Relaxed structures from a DFT study of interstitial Pt in Si2ON2 (Cmc21)

They can include metastable forms and reference structures, such as a clean host or a free molecule. Learned potentials proposed many of the starting structures, and made any amorphous part.

A periodic cell (N64O32PtSi64, charge -3, atomic moments summing to 0.4 μB), relaxed in r2SCAN:
161
Lattice="-8.8846 0 9.712 8.8846 0 9.712 -8.8846 11.0019 0" pbc="T T T"
N -6.382 7.571 0.755
Si -2.867 1.93 2.423
Si -1.596 4.696 2.446
Si -6.014 7.424 2.434
Si -7.307 10.178 2.405
O -8.886 9.851 2.635
O -4.441 7.112 2.675
N -1.947 0.681 3.179
N 1.947 0.677 3.179
N -2.455 3.412 3.207
N -6.946 6.192 3.18
N -6.387 8.944 3.171
Si -1.571 0.825 4.847
Si 1.57 0.822 4.848
Si -11.753 9.089 4.842
Si -6.017 9.086 4.844
Si -6 3.613 4.887
Si -2.835 3.566 4.865
Si -7.293 6.302 4.885
Si -1.573 6.34 4.87
O 0 1.147 5.081
O -4.4 3.852 5.08
O -8.885 6.62 5.071
O -4.44 9.421 5.078
N -6.368 2.067 5.6
N -2.46 2.068 5.628
N 2.458 2.066 5.628
N -1.926 4.822 5.626
N -6.391 7.601 5.591
N -2.494 7.582 5.622
N -10.835 10.332 5.607
N -6.937 10.328 5.608
N -6.777 4.888 5.653
O -8.89 4.12 6.559
Si -5.983 1.942 7.276
Si -2.855 1.909 7.291
Si 2.855 1.906 7.291
Si -1.574 4.676 7.299
Si 1.577 4.672 7.301
Si -11.735 7.413 7.266
Si -6.034 7.41 7.267
Si -2.878 7.436 7.289
Si -10.461 10.167 7.281
Si -7.31 10.165 7.283
Si -1.579 10.194 7.284
Si -10.291 4.604 7.36
Si -7.492 4.605 7.365
O -4.415 1.525 7.504
O 4.414 1.513 7.499
O -4.444 7.115 7.513
O -8.886 9.842 7.502
O 0.001 4.359 7.561
N -6.934 0.697 8.033
N -1.912 0.683 8.043
N 1.911 0.681 8.044
N -2.493 3.424 8.046
N 2.496 3.421 8.047
N -6.245 3.462 7.985
N -10.775 6.221 7.979
N -6.995 6.218 7.978
N -1.947 6.19 8.045
N 1.951 6.186 8.046
N -11.398 8.946 8.02
N -6.374 8.943 8.021
N -2.497 8.944 8.041
Pt -8.899 4.267 9.276
Si -10.256 6.278 9.645
Si -7.525 6.268 9.64
Si -7.309 0.842 9.708
Si -1.569 0.812 9.723
Si 1.572 0.81 9.724
Si 7.314 0.852 9.706
Si -11.724 3.592 9.684
Si -6.03 3.592 9.69
Si -2.87 3.567 9.723
Si 2.88 3.565 9.723
Si -1.577 6.33 9.721
Si 1.581 6.325 9.721
Si -11.729 9.027 9.707
Si -6.043 9.021 9.708
Si -14.874 9.081 9.712
Si -2.896 9.085 9.712
O -13.304 9.395 9.943
O -4.467 9.39 9.946
O 0.001 1.142 9.98
O 4.44 3.849 9.973
O -4.431 3.854 9.974
O 0.003 6.648 9.953
O -8.881 0.948 10.057
O -8.887 7.136 10.125
N -11.389 7.526 10.429
N -6.385 7.518 10.428
N -6.372 2.064 10.466
N -2.483 2.061 10.478
N 2.486 2.058 10.479
N 6.369 2.064 10.468
N -1.941 4.817 10.47
N 1.946 4.813 10.471
N -2.499 7.575 10.465
N -15.774 10.328 10.462
N -10.828 10.306 10.463
N -6.943 10.302 10.464
N -1.994 10.334 10.459
N -11.004 4.896 10.562
N -6.777 4.881 10.558
Si -6.021 1.928 12.135
Si -11.745 7.408 12.089
Si -6.027 7.404 12.087
Si -2.872 7.427 12.143
Si -10.46 10.166 12.135
Si -7.311 10.163 12.136
Si -1.58 10.183 12.114
Si -2.871 1.933 12.152
Si 2.871 1.93 12.154
Si -7.294 4.691 12.157
Si -1.577 4.681 12.155
Si 1.578 4.678 12.155
O -4.446 1.61 12.396
O 4.444 1.608 12.403
O 0 4.346 12.37
O -8.888 4.421 12.402
O -4.444 7.111 12.383
O -8.886 9.867 12.399
N -1.95 0.678 12.892
N 1.95 0.675 12.894
N -6.435 3.408 12.919
N -2.506 3.442 12.904
N 2.505 3.438 12.907
N -10.844 6.196 12.929
N -6.924 6.19 12.928
N -1.937 6.196 12.89
N -11.38 8.923 12.885
N -6.392 8.919 12.885
N -2.5 8.947 12.88
Si -1.581 0.84 14.568
Si 1.58 0.837 14.569
Si -6.052 3.564 14.577
Si -2.888 3.615 14.596
Si -7.311 6.337 14.581
Si -1.592 6.306 14.595
Si -11.753 9.08 14.554
Si -6.017 9.077 14.554
O 0 1.133 14.797
O -4.487 3.852 14.786
O -8.884 6.668 14.84
O -4.446 9.421 14.789
N -2.519 2.069 15.307
N -6.96 4.819 15.339
N -6.389 7.579 15.333
N -2.493 7.604 15.302
N -10.833 10.323 15.319
N -6.939 10.319 15.32
N -2.114 4.892 15.36
Si -2.907 1.943 16.983
Si -6.006 7.432 17.001
Si -7.308 10.19 16.997
O -4.44 7.116 17.224
O -8.886 9.862 17.231
N -1.949 0.704 17.742
N -2.661 3.469 17.682
N -6.39 8.939 17.754

A periodic cell (N64O32PtSi64, charge -1, atomic moments summing to 0.8 μB), relaxed in r2SCAN:
161
Lattice="-8.8846 0 9.712 8.8846 0 9.712 -8.8846 11.0019 0" pbc="T T T"
N -6.387 7.572 0.757
Si -2.865 1.928 2.427
Si -6.021 7.424 2.434
Si -7.311 10.176 2.419
Si -1.584 4.69 2.463
O -4.448 7.104 2.676
O -8.885 9.851 2.657
N -1.943 0.682 3.178
N 1.942 0.681 3.178
N -2.474 3.422 3.198
N -6.949 6.189 3.186
N -6.387 8.941 3.177
Si -1.57 0.825 4.851
Si 1.569 0.824 4.852
Si -5.991 3.599 4.873
Si -2.841 3.569 4.868
Si -7.297 6.308 4.878
Si -1.573 6.34 4.87
Si -11.75 9.086 4.852
Si -6.02 9.086 4.852
O 0 1.151 5.087
O -4.405 3.87 5.092
O -8.884 6.596 5.104
O -4.445 9.415 5.094
N -6.367 2.068 5.604
N -2.467 2.067 5.624
N 2.467 2.067 5.624
N -1.926 4.822 5.62
N -6.804 4.869 5.648
N -6.399 7.592 5.604
N -2.506 7.576 5.618
N -10.828 10.327 5.612
N -6.942 10.326 5.612
O -8.885 4.09 6.769
Si -5.973 1.918 7.272
Si -2.848 1.912 7.291
Si 2.848 1.912 7.291
Si -10.375 4.618 7.323
Si -7.395 4.617 7.324
Si -1.573 4.677 7.296
Si 1.572 4.677 7.297
Si -11.735 7.417 7.275
Si -6.034 7.417 7.275
Si -2.884 7.426 7.289
Si -10.456 10.168 7.286
Si -7.314 10.168 7.286
Si -1.576 10.18 7.282
O -4.41 1.535 7.516
O 4.41 1.536 7.516
O -4.455 7.098 7.526
O -8.885 9.831 7.52
O -0.001 4.36 7.557
N -6.929 0.689 8.031
N -1.915 0.681 8.045
N 1.916 0.68 8.046
N -6.264 3.441 8.001
N -2.496 3.429 8.046
N 2.496 3.429 8.046
N -10.769 6.205 8.011
N -7 6.204 8.011
N -1.954 6.187 8.046
N 1.953 6.187 8.046
N -11.391 8.938 8.035
N -6.379 8.937 8.035
N -2.502 8.936 8.04
Pt -8.883 4.196 9.301
Si -7.305 0.833 9.702
Si -1.568 0.817 9.723
Si 1.569 0.817 9.723
Si 7.305 0.834 9.702
Si -5.995 3.582 9.695
Si -2.858 3.575 9.723
Si 2.858 3.575 9.723
Si -10.371 6.324 9.687
Si -7.399 6.323 9.687
Si -1.574 6.33 9.719
Si 1.573 6.33 9.719
Si -14.892 9.081 9.714
Si -11.749 9.059 9.712
Si -6.02 9.058 9.712
Si -2.877 9.081 9.714
O -8.885 1.123 9.957
O 0 1.146 9.984
O -4.425 3.896 9.987
O 4.425 3.896 9.987
O 0 6.662 9.95
O -13.322 9.407 9.958
O -4.447 9.406 9.958
O -8.885 6.927 10.101
N -11.402 7.543 10.446
N -6.368 7.542 10.446
N -6.388 2.076 10.464
N -2.491 2.064 10.474
N 2.491 2.064 10.474
N 6.388 2.077 10.464
N -10.897 4.846 10.519
N -6.873 4.845 10.519
N -1.932 4.818 10.473
N 1.932 4.818 10.473
N -2.498 7.573 10.469
N -15.818 10.326 10.461
N -10.827 10.309 10.469
N -6.943 10.309 10.469
N -1.952 10.327 10.46
Si -6.02 1.927 12.139
Si -2.872 1.93 12.149
Si 2.871 1.93 12.149
Si -11.759 7.421 12.12
Si -6.011 7.42 12.12
Si -2.865 7.424 12.146
Si -10.459 10.172 12.143
Si -7.312 10.171 12.142
Si -1.575 10.177 12.131
Si -7.302 4.689 12.175
Si -1.572 4.676 12.154
Si 1.572 4.676 12.154
O -4.448 1.604 12.381
O 4.447 1.604 12.381
O -0.001 4.339 12.393
O -8.885 4.396 12.422
O -4.438 7.104 12.388
O -8.885 9.857 12.397
N -1.949 0.683 12.895
N 1.948 0.682 12.895
N -6.411 3.421 12.91
N -2.51 3.441 12.903
N 2.509 3.44 12.903
N -10.844 6.195 12.917
N -6.925 6.193 12.918
N -1.936 6.19 12.898
N -11.385 8.929 12.891
N -6.385 8.929 12.892
N -2.499 8.941 12.889
Si -1.576 0.838 14.569
Si 1.575 0.837 14.569
Si -6.045 3.569 14.58
Si -2.894 3.6 14.585
Si -7.312 6.34 14.583
Si -1.587 6.308 14.59
Si -11.758 9.082 14.564
Si -6.012 9.082 14.564
O 0 1.15 14.807
O -4.48 3.871 14.804
O -8.885 6.676 14.822
O -4.44 9.415 14.806
N -2.517 2.069 15.316
N -6.96 4.821 15.333
N -6.378 7.575 15.33
N -2.486 7.592 15.316
N -10.83 10.323 15.32
N -6.941 10.322 15.32
N -2.081 4.869 15.359
Si -2.911 1.919 16.984
Si -6.001 7.426 17.001
Si -7.309 10.179 16.994
O -4.43 7.098 17.238
O -8.885 9.862 17.245
N -1.956 0.69 17.743
N -2.62 3.442 17.713
N -6.383 8.936 17.752
Si -2.89 3.582 19.407

A periodic cell (N64O32PtSi64, charge +1, atomic moments summing to 0.9 μB), relaxed in r2SCAN:
161
Lattice="-8.8846 0 9.712 8.8846 0 9.712 -8.8846 11.0019 0" pbc="T T T"
N -2.401 2.119 0.754
N -6.375 7.547 0.752
Si -2.84 1.947 2.447
Si -6.026 7.411 2.429
Si -10.455 10.189 2.433
Si -7.309 10.156 2.435
Si -1.56 4.714 2.506
O -4.453 7.107 2.677
O -8.886 9.85 2.652
N -1.917 0.706 3.184
N 1.946 0.667 3.185
N -2.503 3.459 3.193
N -6.946 6.167 3.18
N -6.397 8.915 3.192
Si -6.008 3.569 4.848
Si -1.56 0.846 4.867
Si 1.578 0.814 4.863
Si -2.867 3.601 4.876
Si -7.308 6.319 4.854
Si -1.566 6.363 4.868
Si -11.753 9.099 4.857
Si -6.017 9.066 4.863
O 0.012 1.164 5.109
O -4.441 3.908 5.107
O -8.875 6.653 5.117
O -4.45 9.412 5.108
N -6.369 2.056 5.604
N -2.487 2.089 5.616
N 2.512 2.052 5.612
N -6.935 4.807 5.602
N -1.942 4.848 5.617
N -6.376 7.552 5.614
N -2.493 7.601 5.618
N -10.828 10.34 5.613
N -6.951 10.303 5.614
Si -6.004 1.908 7.273
Si -2.864 1.942 7.289
Si 2.872 1.907 7.287
Si -7.313 4.659 7.265
Si -1.573 4.692 7.291
Si 1.568 4.661 7.284
Si -11.755 7.444 7.277
Si -6.009 7.406 7.287
Si -2.868 7.441 7.287
Si -10.456 10.191 7.286
Si -7.317 10.159 7.288
O -4.434 1.602 7.535
O 4.449 1.585 7.539
O -8.897 4.35 7.47
O -0.006 4.34 7.54
O -4.436 7.095 7.539
O -8.89 9.845 7.537
N -6.916 0.656 8.03
N -1.934 0.703 8.039
N 1.945 0.667 8.04
N -6.407 3.41 8.038
N 2.508 3.423 8.036
N -2.525 3.462 8.041
N -10.818 6.204 8.039
N -6.934 6.154 8.048
N -1.929 6.208 8.038
N 1.948 6.169 8.036
N -6.396 8.911 8.043
N -11.389 8.95 8.039
N -2.51 8.96 8.037
Si -7.237 0.771 9.701
Si -1.575 0.85 9.714
Si 1.567 0.813 9.712
Si 7.32 0.801 9.682
Si -11.769 3.61 9.678
Si -6.031 3.55 9.707
Si -2.897 3.608 9.715
Si 2.863 3.566 9.711
Si -7.328 6.327 9.709
Si -1.564 6.344 9.712
Si 1.576 6.313 9.709
Si -10.446 6.4 9.699
Si -14.893 9.048 9.707
Si -11.76 9.104 9.71
Si -6.018 9.057 9.712
Si -2.879 9.086 9.709
O -8.839 1.115 9.959
O 0 1.162 9.968
O 4.448 3.901 9.987
O -4.483 3.953 9.977
O 0.009 6.647 9.964
O -8.882 6.72 9.961
O -13.332 9.414 9.954
O -4.451 9.399 9.966
Pt -9.174 3.334 10.196
N -6.354 2.033 10.467
N -2.522 2.089 10.457
N 2.508 2.051 10.456
N -7.115 4.729 10.461
N -10.765 4.846 10.48
N -1.959 4.839 10.466
N 1.945 4.804 10.464
N -6.357 7.524 10.466
N -11.401 7.586 10.47
N -2.479 7.592 10.466
N -15.816 10.283 10.472
N -10.83 10.338 10.465
N -6.955 10.295 10.462
N -1.959 10.341 10.467
Si -2.867 1.941 12.137
Si 2.883 1.912 12.127
Si -1.568 4.686 12.134
Si 1.572 4.657 12.137
Si -5.98 7.42 12.144
Si -2.843 7.443 12.138
Si -11.776 7.457 12.149
Si -10.455 10.194 12.138
Si -7.311 10.163 12.14
Si -6.004 1.903 12.155
Si -7.326 4.673 12.209
O 4.473 1.602 12.314
O -4.434 1.596 12.402
O -0.001 4.33 12.375
O -4.41 7.109 12.384
O -8.886 9.855 12.395
O -8.885 4.51 12.655
N -1.927 0.709 12.885
N 1.97 0.669 12.89
N -6.395 3.413 12.897
N 2.512 3.419 12.887
N -2.511 3.456 12.886
N -10.861 6.224 12.912
N -6.877 6.175 12.903
N -1.912 6.205 12.886
N -6.379 8.924 12.889
N -11.399 8.965 12.893
N -2.497 8.957 12.896
Si 1.582 0.82 14.56
Si -1.561 0.85 14.558
Si -6.018 3.567 14.578
Si -2.878 3.599 14.556
Si -7.302 6.328 14.57
Si -1.563 6.351 14.561
Si -11.761 9.104 14.569
Si -6.009 9.072 14.564
O 0.013 1.163 14.807
O -4.451 3.908 14.811
O -8.872 6.682 14.796
O -4.441 9.418 14.813
N -2.492 2.09 15.312
N -6.953 4.808 15.322
N -1.963 4.847 15.308
N -6.368 7.561 15.322
N -2.489 7.59 15.32
N -10.83 10.345 15.315
N -6.948 10.306 15.314
Si -2.877 1.939 16.976
Si -1.585 4.699 16.97
Si -6.009 7.408 16.994
Si -10.457 10.184 16.981
Si -7.31 10.152 16.984
O -4.434 7.093 17.246
O -8.888 9.859 17.244
N -1.926 0.709 17.735
N -2.549 3.473 17.718
N -6.389 8.915 17.749

A periodic cell (N64O32PtSi64, charge +2), relaxed in r2SCAN:
161
Lattice="-8.8846 0 9.712 8.8846 0 9.712 -8.8846 11.0019 0" pbc="T T T"
Si -2.867 3.556 0.004
N -6.478 7.555 0.774
Si -2.864 1.899 2.419
Si -1.561 4.646 2.435
Si -6.031 7.397 2.441
O -8.83 9.851 2.516
Si -7.255 10.177 2.48
O -4.442 7.096 2.573
N -1.917 0.665 3.168
N 1.966 0.695 3.208
N -2.496 3.409 3.177
N -6.942 6.16 3.189
N -6.373 8.912 3.208
Si -1.57 0.824 4.843
Si -6.013 3.569 4.847
Si -2.871 3.568 4.847
Si -11.75 9.074 4.841
Si 1.574 0.832 4.887
Si -7.313 6.312 4.863
Si -1.571 6.312 4.863
Si -6.008 9.061 4.885
Si -2.877 9.061 4.885
O 0.002 1.151 5.105
O -4.442 3.897 5.095
O -8.881 6.654 5.104
O -4.442 9.41 5.124
N -6.379 2.054 5.6
N -2.506 2.054 5.6
N 2.511 2.067 5.621
N -6.949 4.8 5.607
N -1.936 4.8 5.607
N -6.376 7.549 5.613
N -2.508 7.548 5.613
N -10.818 10.312 5.598
N -6.943 10.311 5.611
Si -6.006 1.92 7.267
Si -2.879 1.92 7.267
Si 2.876 1.914 7.297
Si -7.317 4.662 7.278
Si -1.569 4.662 7.278
Si 1.568 4.654 7.286
Si -11.744 7.392 7.26
Si -6.009 7.404 7.285
Si -2.876 7.404 7.285
Si -10.43 10.176 7.255
Si -7.301 10.162 7.287
Si -1.584 10.161 7.287
O -4.443 1.58 7.539
O 4.442 1.573 7.546
O -8.884 4.329 7.54
O -0.001 4.329 7.54
O -4.442 7.076 7.54
O -8.874 9.846 7.541
N -6.93 0.669 8.031
N -1.956 0.669 8.031
N 1.933 0.676 8.035
N -6.383 3.423 8.029
N -2.502 3.423 8.029
N 2.506 3.425 8.041
N -10.829 6.165 8.041
N -6.939 6.168 8.033
N -1.945 6.168 8.034
N 1.944 6.165 8.041
N -11.316 8.904 8.018
N -6.378 8.919 8.03
N -2.507 8.919 8.031
Si 1.57 0.792 9.708
Si 7.315 0.792 9.707
Si -7.279 0.864 9.685
Si -1.605 0.863 9.685
Si -6.018 3.606 9.694
Si -2.867 3.605 9.694
Si 2.866 3.557 9.716
Si -10.417 6.277 9.706
Si -7.291 6.327 9.705
Si -1.594 6.327 9.705
Si 1.533 6.277 9.705
Si -14.985 8.961 9.653
Si -11.668 8.96 9.653
Si -6.003 9.065 9.702
Si -2.882 9.065 9.703
O -13.327 9.176 9.81
O -4.442 9.405 9.948
O -8.851 0.972 9.984
O -0.034 0.971 9.984
O -4.442 3.869 9.956
O 4.442 3.858 9.978
O -8.863 6.636 9.951
O -0.022 6.636 9.951
N -6.454 2.124 10.473
N -2.43 2.124 10.473
N 2.457 2.053 10.464
N 6.427 2.052 10.464
N -10.82 4.795 10.472
N -6.926 4.829 10.471
N -1.959 4.829 10.471
N 1.935 4.795 10.472
N -11.292 7.554 10.486
N -6.37 7.562 10.461
N -2.515 7.561 10.461
N -6.92 10.3 10.457
N -1.964 10.3 10.456
N -15.481 10.416 10.545
N -11.173 10.416 10.545
Pt -13.327 10.82 10.894
Si 2.864 1.899 12.131
Si -6.078 1.965 12.134
Si -2.806 1.965 12.135
Si 1.561 4.646 12.147
Si -7.304 4.684 12.139
Si -1.581 4.684 12.139
Si -6.017 7.423 12.137
Si -2.868 7.423 12.137
Si -7.332 10.162 12.112
Si -1.552 10.162 12.112
O -4.442 1.505 12.16
Si -11.738 7.397 12.153
O -8.939 9.851 12.227
Si -10.514 10.177 12.192
O 4.442 1.572 12.353
O -8.868 4.325 12.386
O -0.017 4.326 12.385
O -4.442 7.126 12.406
N -1.966 0.694 12.921
N 1.917 0.665 12.881
N -6.347 3.449 12.906
N -2.537 3.449 12.906
N 2.496 3.41 12.889
N -10.827 6.16 12.901
N -6.943 6.183 12.894
N -1.941 6.183 12.894
N -11.396 8.911 12.92
N -6.429 8.924 12.892
N -2.454 8.924 12.892
Si -1.574 0.832 14.599
Si 1.57 0.824 14.555
Si -6.01 3.585 14.593
Si -2.875 3.585 14.594
Si -7.32 6.323 14.564
Si -1.564 6.323 14.564
Si -6.018 9.075 14.553
O -0.001 1.151 14.818
O -4.442 3.909 14.84
O -8.888 6.654 14.816
O -4.442 9.399 14.786
N -2.511 2.067 15.333
N -6.952 4.814 15.326
N -1.933 4.814 15.326
N -6.381 7.56 15.31
N -2.504 7.559 15.31
N -10.826 10.311 15.323
N -6.951 10.312 15.311
Si -2.876 1.914 17.009
Si -1.568 4.654 16.998
Si -6.026 7.392 16.972
Si -7.34 10.177 16.967
O -4.442 7.139 17.256
O -8.895 9.846 17.253
N -1.933 0.676 17.747
N -6.453 8.905 17.73
N -2.507 3.424 17.753

A periodic cell (N32O16PtSi32), relaxed in r2SCAN:
81
Lattice="8.8846 -5.5009 0 -8.8846 -5.5009 0 0 -5.5009 -9.712" pbc="T T T"
Si 1.576 -10.188 -9.711
O -4.472 -12.573 -9.472
O 4.475 -12.573 -9.472
O 0.002 -9.876 -9.457
N -2.556 -14.453 -8.98
N 2.562 -14.452 -8.979
N -7.005 -11.694 -8.973
N -1.957 -11.698 -8.96
N 1.961 -11.699 -8.959
N 7.007 -11.693 -8.973
N -2.493 -8.939 -8.96
N 2.498 -8.94 -8.959
Pt 0.008 -15.152 -7.369
Si -1.579 -11.828 -7.289
Si 1.58 -11.828 -7.289
Si -6.004 -9.081 -7.29
Si -2.872 -9.075 -7.286
Si 2.875 -9.074 -7.284
Si 6.006 -9.079 -7.291
Si -1.489 -6.363 -7.295
Si 1.488 -6.362 -7.295
O 0.001 -12.142 -7.046
O -4.441 -9.427 -7.024
O 4.445 -9.426 -7.021
O -0.001 -6.993 -6.954
N -2.499 -13.076 -6.532
N 2.502 -13.075 -6.534
N -6.941 -10.332 -6.491
N -1.943 -10.318 -6.534
N 1.946 -10.318 -6.534
N 6.947 -10.329 -6.494
N -2.533 -7.549 -6.548
N 2.532 -7.549 -6.548
Si -1.569 -10.175 -4.861
Si 1.573 -10.175 -4.861
Si -6.019 -7.429 -4.858
Si -2.881 -7.428 -4.87
Si 2.882 -7.429 -4.87
Si 6.02 -7.428 -4.856
Si -1.562 -4.686 -4.796
Si 1.565 -4.686 -4.795
O 0.002 -9.848 -4.611
O -4.451 -7.103 -4.605
O 4.452 -7.103 -4.606
O 0.001 -4.405 -4.419
N -1.937 -11.689 -4.112
N 1.939 -11.691 -4.112
N -6.389 -8.934 -4.096
N -2.505 -8.939 -4.113
N 2.508 -8.939 -4.112
N 6.392 -8.934 -4.097
N -1.958 -6.203 -4.092
N 1.96 -6.203 -4.092
Si -2.889 -9.087 -2.441
Si 2.89 -9.087 -2.44
Si -1.572 -6.352 -2.421
Si 1.574 -6.352 -2.422
Si -7.307 -6.329 -2.437
Si 7.31 -6.329 -2.437
Si -2.853 -3.584 -2.422
Si 2.855 -3.585 -2.421
O 0.001 -12.125 -2.189
O -4.459 -9.403 -2.19
O 4.461 -9.403 -2.191
O 0.001 -6.685 -2.184
N -2 -10.342 -1.687
N 2.001 -10.343 -1.685
N -6.41 -7.583 -1.673
N -2.513 -7.582 -1.674
N 2.515 -7.581 -1.675
N 6.412 -7.583 -1.674
N -1.938 -4.835 -1.673
N 1.94 -4.836 -1.672
O 0.001 -9.686 -0.035
Si -2.903 -7.424 -0.007
Si 2.906 -7.425 -0.009
Si -7.302 -4.661 -0.022
Si -1.572 -4.687 0.001
Si 7.304 -4.662 -0.025
Si -2.84 -1.923 -0.004
Si 2.843 -1.924 -0.004

A periodic cell (N32O16PtSi32), relaxed in r2SCAN:
81
Lattice="8.8846 -5.5009 0 -8.8846 -5.5009 0 0 -5.5009 -9.712" pbc="T T T"
Si 2.854 -12.935 -9.703
Si 1.561 -10.184 -9.707
Si 7.302 -10.207 -9.674
Si -7.322 -10.197 -9.637
O -4.444 -12.62 -9.472
O -0.013 -9.86 -9.468
O -0.013 -15.407 -9.356
O 4.424 -12.614 -9.445
N -2.503 -14.457 -8.955
N -1.948 -11.707 -8.973
N 1.93 -11.695 -8.952
N -2.521 -8.954 -8.97
N 2.49 -8.947 -8.953
N 2.477 -14.438 -8.938
N -6.932 -11.71 -8.933
N 6.922 -11.718 -8.947
Si -1.586 -11.852 -7.3
Si 1.566 -11.827 -7.272
Si -6.044 -9.089 -7.267
Si -2.905 -9.099 -7.3
Si 2.875 -9.099 -7.278
Si 6.018 -9.106 -7.28
Si -1.579 -6.368 -7.276
Si 1.569 -6.36 -7.266
O -0.012 -12.137 -7.039
O -4.474 -9.411 -7.04
O 4.449 -9.422 -7.046
O -0.005 -6.695 -7.036
N -2.023 -10.365 -6.553
N -2.477 -13.105 -6.531
N 2.468 -13.087 -6.521
N 6.939 -10.352 -6.527
N -6.96 -10.341 -6.52
N 1.973 -10.34 -6.512
N -2.516 -7.601 -6.526
N 2.522 -7.579 -6.528
Si -1.611 -10.177 -4.901
O -0.039 -9.657 -4.905
Si -6.04 -7.439 -4.854
Si -2.9 -7.442 -4.858
Si 2.932 -7.418 -4.868
Si 6.048 -7.43 -4.861
Si -1.583 -4.698 -4.852
Si 1.575 -10.15 -4.826
Si 1.566 -4.698 -4.844
O -4.468 -7.1 -4.609
O 4.492 -7.024 -4.623
O -0.009 -4.384 -4.592
N 2.652 -8.959 -4.157
N -1.864 -11.701 -4.117
N 1.893 -11.71 -4.113
N -6.392 -8.953 -4.096
N -2.55 -8.967 -4.107
N 6.374 -8.95 -4.102
N -1.96 -6.211 -4.101
N 1.957 -6.213 -4.1
Pt 0.209 -9.612 -2.688
Si -2.885 -9.1 -2.424
Si 2.865 -9.084 -2.443
Si -7.4 -6.363 -2.439
Si 7.36 -6.377 -2.428
Si -1.583 -6.34 -2.43
Si 1.578 -6.337 -2.428
Si -2.895 -3.592 -2.427
Si 2.863 -3.583 -2.42
O -4.451 -9.43 -2.158
O -0.003 -6.646 -2.182
O 4.426 -9.445 -2.147
O -0.02 -1.44 -2.085
N -1.929 -10.345 -1.655
N -6.379 -7.563 -1.682
N -2.494 -7.595 -1.676
N 2.501 -7.578 -1.671
N 6.332 -7.567 -1.691
N -1.957 -4.831 -1.679
N 1.938 -4.828 -1.668
N 1.941 -10.344 -1.609
Si -2.875 -7.448 -0.003
Si -1.583 -4.688 -0.006
Si -2.895 -1.94 -0.009
Si 2.866 -1.94 -0.004

A periodic cell (N32O16PtSi32), relaxed in r2SCAN:
81
Lattice="8.8846 -5.5009 0 -8.8846 -5.5009 0 0 -5.5009 -9.712" pbc="T T T"
Si 2.872 -12.905 -9.69
Si -7.275 -10.184 -9.696
Si 1.6 -10.147 -9.678
Si 2.926 -7.408 -9.691
O 4.453 -12.6 -9.464
O -4.394 -12.531 -9.451
O -0.003 -15.353 -9.43
O 0.025 -9.799 -9.448
Pt -0.438 -13.243 -9.347
N -1.853 -11.699 -8.972
N 6.982 -11.73 -8.982
N 6.078 -9.116 -8.988
N -2.512 -8.969 -8.974
N 2.494 -14.422 -8.941
N -6.921 -11.683 -8.941
N 1.965 -11.657 -8.902
N 2.553 -8.92 -8.927
Si -1.511 -11.883 -7.257
Si -6.013 -9.067 -7.265
Si -2.87 -9.111 -7.294
Si 5.958 -9.123 -7.274
Si -1.565 -6.352 -7.301
Si 1.575 -6.316 -7.268
Si 1.598 -11.796 -7.219
Si 2.877 -9.054 -7.238
O -4.446 -9.416 -7.044
O 0.007 -6.657 -7.035
O 4.415 -9.394 -6.866
O 0.045 -12.038 -6.797
N 6.935 -10.343 -6.554
N -2.495 -7.594 -6.552
N -2.489 -13.106 -6.549
N 2.516 -13.06 -6.51
N -1.959 -10.355 -6.542
N -6.947 -10.302 -6.52
N 1.958 -10.285 -6.491
N 2.499 -7.541 -6.507
Si -1.569 -10.194 -4.875
Si -2.876 -7.444 -4.88
Si 6.024 -7.44 -4.87
Si -1.581 -4.692 -4.878
Si 1.569 -10.151 -4.827
Si -6.017 -7.413 -4.834
Si 2.882 -7.403 -4.838
Si 1.567 -4.661 -4.847
O -0.007 -9.839 -4.596
O -4.442 -7.115 -4.612
O 4.459 -7.098 -4.607
O -0.011 -4.364 -4.622
N -1.928 -11.705 -4.111
N 1.965 -11.661 -4.076
N -2.513 -8.959 -4.135
N 6.386 -8.951 -4.115
N -6.421 -8.912 -4.079
N 2.485 -8.903 -4.072
N -1.966 -6.195 -4.133
N 1.979 -6.152 -4.083
Si -2.9 -9.101 -2.469
Si -1.602 -6.351 -2.461
Si 2.873 -9.061 -2.409
Si -7.294 -6.328 -2.408
Si 1.564 -6.32 -2.425
Si 7.327 -6.337 -2.436
Si -2.863 -3.59 -2.442
Si 2.859 -3.584 -2.415
O -0.015 -6.67 -2.297
O 0.016 -12.155 -2.172
O -4.463 -9.469 -2.215
O 4.446 -9.395 -2.176
N -1.943 -10.319 -1.694
N 1.953 -10.311 -1.652
N -2.602 -7.564 -1.747
N 6.401 -7.584 -1.685
N -1.924 -4.83 -1.689
N -6.361 -7.568 -1.649
N 2.488 -7.553 -1.648
N 1.929 -4.817 -1.644
Si -2.844 -7.513 -0.024
Si -1.533 -4.653 -0.027
Si 7.243 -4.682 -0.007
Si -2.864 -1.946 -0.013
